CsCuBr2I (I4/mmm)

CsCuBr2I was derived from CsAgBr2Cl (I4/mmm) by replacing Cl by I, then replacing Ag by Cu.

The geometry is from r2SCAN (VASP, 500 eV cutoff) under symmetry constraints. Values from PBEsol (Quantum ESPRESSO), the machine-learned potential PET-OMAD-S and the hybrid B1WC (VASP) follow a separate relaxation.

Computing times, on virtual CPUs of a shared Intel Xeon server
Method | k-points | One run
r2SCAN (VASP) | 5×5×5 | not given
PBEsol (Quantum ESPRESSO) | 5×5×5 | 4.4 min on 8 CPUs
HSE06 (Quantum ESPRESSO) | 3×3×3 | 24 min on 16 CPUs
B1WC (VASP) | 2×2×2 | not given
PET-OMAD-S | n/a | under 1 s on 1 CPU
PBEsol+DMFT (w2dynamics) | 6×6×6 | not given
One run is the wall time to compute the 10-atom cell from scratch, at fixed geometry with those k-points, plus any analysis of its bands, orbitals and charges, which differs between methods. Semilocal runs correct the energies, forces and stresses of B1WC (VASP) for a coarse k-mesh, and a single run's time leaves them out. DMFT's k-points and times are for primitive cells, which can have fewer atoms, and one run covers its bands and all the iterations of its loop.

A machine-learned potential finds that this structure, once disturbed, distorts and gains at least 7 meV per atom. Spin-orbit coupling is left out of the properties listed below, though the crystal holds I. The formation energy's elemental references include the Br2 molecule and the I2 molecule. B1WC is a global hybrid on the Wu-Cohen GGA, made for ferroelectric oxides.

The crystal is tetragonal (I4/mmm). Its primitive cell in extended XYZ format, in Å:
10
Lattice="-3.8259 3.8259 5.8225 3.8259 -3.8259 5.8225 3.8259 3.8259 -5.8225" pbc="T T T"
I 0 0 3.362
I 0 0 8.283
Br 1.695 1.695 0
Br 2.131 2.131 5.823
Br 2.131 -2.131 5.823
Br -2.131 2.131 5.823
Cu 0 0 0
Cu 0 0 5.823
Cs 0 3.826 2.911
Cs 3.826 0 2.911

At 0 K, r2SCAN finds almost no stiffness against one strain.

Property | r2SCAN | PBEsol | PET-OMAD-S | B1WC
Band gap (eV) | 0.29 | 0.13 | n/a | n/a
Formation energy (eV/atom) | −1.113 | −0.995 | −0.958 | n/a
Volume per atom (Å³) | 34.09 | 31.38 | 31.73 | 32.36
Highest TO phonon at Γ (cm⁻¹) | n/a | n/a | 264 | n/a

The r2SCAN gap is so narrow that the bands may be crossed or inverted. GAM in the program VASP disagrees on the volume per atom, giving 38.59 Å³. Dynamical mean-field theory (PBEsol+DMFT in w2dynamics; U = 9.4 eV and J = 0.98 eV on Cu d; a static U of 3 eV on Br p and 3 eV on I p) describes the paramagnet at 600 K. Such results depend on U and J, and a gap is typically 0.6 eV off. The paramagnet is an insulator, whose states are 2% Cu d just below the gap and 10% just above. It has a gap of about 0.4 eV and no large unscreened d moment.